Relaxed structures: Co2FeAl

In Co2FeAl, one Fe atom in 8 was replaced by Mn, Ni or Ga. All runs used one cell of 32 atoms, in which the atoms and the lattice relaxed.

Mn substituting for Fe in Co2FeAl (Fm-3m), 1 in 8, spin-polarized, relaxed in PBE (VASP):
{"group": "Fm-3m", "cell": {"a": 11.396}, "sites": [["Al", "8c", 0.25, 0.25, 0.25], ["Al", "24e", 0, 0, 0.2488], ["Co", "32f", 0.1248, 0.1248, 0.3752], ["Co", "32f", 0.126, 0.126, 0.126], ["Fe", "4b", 0, 0, 0.5], ["Fe", "24d", 0, 0.25, 0.25], ["Mn", "4a", 0, 0, 0]]}

Ni substituting for Fe in Co2FeAl (Fm-3m), 1 in 8, spin-polarized, relaxed in PBE (VASP):
{"group": "Fm-3m", "cell": {"a": 11.389}, "sites": [["Al", "8c", 0.25, 0.25, 0.25], ["Al", "24e", 0, 0, 0.2494], ["Co", "32f", 0.1249, 0.1249, 0.3751], ["Co", "32f", 0.125, 0.125, 0.125], ["Fe", "4b", 0, 0, 0.5], ["Fe", "24d", 0, 0.25, 0.25], ["Ni", "4a", 0, 0, 0]]}

Ga substituting for Fe in Co2FeAl (Fm-3m), 1 in 8, spin-polarized, relaxed in PBE (VASP):
{"group": "Fm-3m", "cell": {"a": 11.403}, "sites": [["Al", "8c", 0.25, 0.25, 0.25], ["Al", "24e", 0, 0, 0.2509], ["Co", "32f", 0.125, 0.125, 0.375], ["Co", "32f", 0.1263, 0.1263, 0.1263], ["Fe", "4b", 0, 0, 0.5], ["Fe", "24d", 0, 0.25, 0.25], ["Ga", "4a", 0, 0, 0]]}
